Computed properties of Ba2CuZnAl2 (P-6m2)

Ba2CuZnAl2 was built from Ba2CuZnSn2 (P-6m2) by replacing Sn by Al.

How was it computed?
Structure relaxed by r2SCAN in our DFT code. Relaxed separately: PBEsol (our DFT code).

Computing times, on virtual CPUs of a shared AMD EPYC server
Method | k-points | One run
r2SCAN (our DFT code) | 9×9×4 | 41 s on 1 CPU
PBEsol (our DFT code) | 9×9×4 | 46 s on 1 CPU
rSCAN (VASP) | 9×9×4 | not given
TM (VASP) | 9×9×4 | not given
HSE06 (our DFT code) | 7×7×3 | 68 s on 2 CPUs
One run is the wall time to compute the 6-atom cell from scratch, at fixed geometry with those k-points, plus any analysis of its bands, orbitals and charges, which differs between methods.

The plasma energy is the unscreened one, from the bands' slopes on the Fermi surface, which was sampled on a fine grid of its own, and not on the k-mesh. It is not the plasmon's energy, which is shifted by transitions between bands. Among metals that have been measured, Drude fits to optical data mostly come within 10% of such values for simple and noble metals. They are up to about 40% lower for transition metals and their compounds, and lower still for strongly correlated ones. The mean over directions is a root mean square, and can be far from the value in any one direction: here the values in the basal plane and along c differ by a factor of up to 3.3. The resistivity is only the part that phonons cause in a perfect, ordered crystal, by the Boltzmann equation with harmonic phonons and no thermal expansion. In tests, half of 74 compounds measured 1.1 to 2 times r2SCAN's value, or 1.2 to 2.1 times PBEsol's, in part from their defects. A quarter measured more, carbides often several times as much, and a few about a third less than was computed. With a mean free path under about 3 nm a real metal's resistivity begins to saturate. That is left out, and may be why PBEsol puts titanium's and vanadium's about 25% high. Vanadium's is 60% high in r2SCAN, which makes its coupling too strong. The mean over directions is the inverse of the mean conductivity, and is near a polycrystal's value.

What does the calculation predict?
Property | r2SCAN | PBEsol
Formation energy (eV/atom) | −0.131 | −0.083
Volume per atom (Å³) | 28.94 | 27.57
Resistivity from phonons at 300 K (mean over directions), in μΩ cm | 52.4 | 65.0
Drude plasma energy (mean over directions), in eV | 4.25 | 4.15

It has no band gap in r2SCAN. It has none in HSE06 either.

What is known of its stability?
At 0 K, r2SCAN finds no imaginary vibration in a supercell of 108 atoms.

Where are the atoms?
The crystal is hexagonal (P-6m2). Its primitive cell in extended XYZ format, in Å:
6
Lattice="4.3746 0 0 -2.1873 3.7885 0 0 0 10.4767" pbc="T T T"
Cu 0 2.526 0
Zn 2.187 1.263 5.238
Al 0 2.526 5.238
Al 2.187 1.263 0
Ba 0 0 2.567
Ba 0 0 7.91